Relaxed structures: MgZnO2

In MgZnO2, a fraction x of the Mg atoms was replaced by Cd. Every composition used one cell of 8 atoms with 2 of these sites, and the atoms and the lattice relaxed.

CdZnO2 (Cmmm), relaxed in PBE (VASP):
{"group": "Cmmm", "cell": {"a": 8.067, "b": 8.848, "c": 3.427}, "sites": [["Cd", "4j", 0, 0.1853, 0.5], ["O", "4h", 0.1947, 0, 0.5], ["O", "4i", 0, 0.3381, 0], ["Zn", "4g", 0.1777, 0.5, 0]]}
